Tetragonal BaLa5O8 from first principles

BaLa5O8 was built from CaLa5S8 (I-4) by replacing Ca by Ba, then replacing S by O.

Method
The DFT code relaxed the cell in r2SCAN, with the DFT code's soft PAW datasets, plane waves to 500 eV, Gaussian smearing of 0.1 eV. A copy was also relaxed with the hybrid HSE06 and PBEsol.

Computing times, on virtual CPUs of a shared AMD EPYC server
Method | k-points | One run
r2SCAN | 5×5×5 | 57 s on 1 CPU
PBEsol | 5×5×5 | 40 s on 1 CPU
r2SCAN+D4 | 5×5×5 | 37 s on 1 CPU
HSE06 | 5×5×5 | 86 s on 4 CPUs
One run is the wall time to compute the 14-atom cell from scratch, at fixed geometry with those k-points, plus any analysis of its bands, orbitals and charges, which differs between methods.

A machine-learned potential finds that this structure, once disturbed, distorts and gains at least 28 meV per atom. HSE06 tends to make a metal's bands too wide and its moments too large, so a GGA is often nearer to measurement. The density of states is a broadened average over interpolated bands, and can be 20% or more from the value at the Fermi level itself.

Properties
Formation energy (eV/atom): r2SCAN gives −3.324, HSE06 gives −3.112, PBEsol gives −3.134
Volume per atom (Å³): r2SCAN gives 15.88, HSE06 gives 15.78, PBEsol gives 15.37
Density of states within 0.4 eV of E_F (states/eV per atom): r2SCAN gives 0.46, HSE06 gives 0.27, PBEsol gives 0.49
Highest phonon at Γ (cm⁻¹): PBEsol gives 406

It has no band gap in r2SCAN, and the states at the Fermi level are mainly La d and La f. It has none in HSE06 either.

Stability
At 0 K, r2SCAN finds it unstable against strain.

Structure
The crystal is tetragonal (I-4). Its primitive cell in POSCAR format:
BaLa5O8
1.0
-3.869 3.869 3.7124
3.869 -3.869 3.7124
3.869 3.869 -3.7124
O Ba La
8 1 5
Direct
0.3926 0.9852 0.2605
0.8679 0.6074 0.5927
0.7248 0.1321 0.7395
0.0148 0.2752 0.4073
0.867 0.6155 0.1191
0.2521 0.133 0.7485
0.4964 0.7479 0.8809
0.3845 0.5036 0.2515
0 0 0
0.25 0.75 0.5
0.6248 0.2353 0.1138
0.489 0.3752 0.6105
0.1215 0.511 0.8862
0.7647 0.8785 0.3895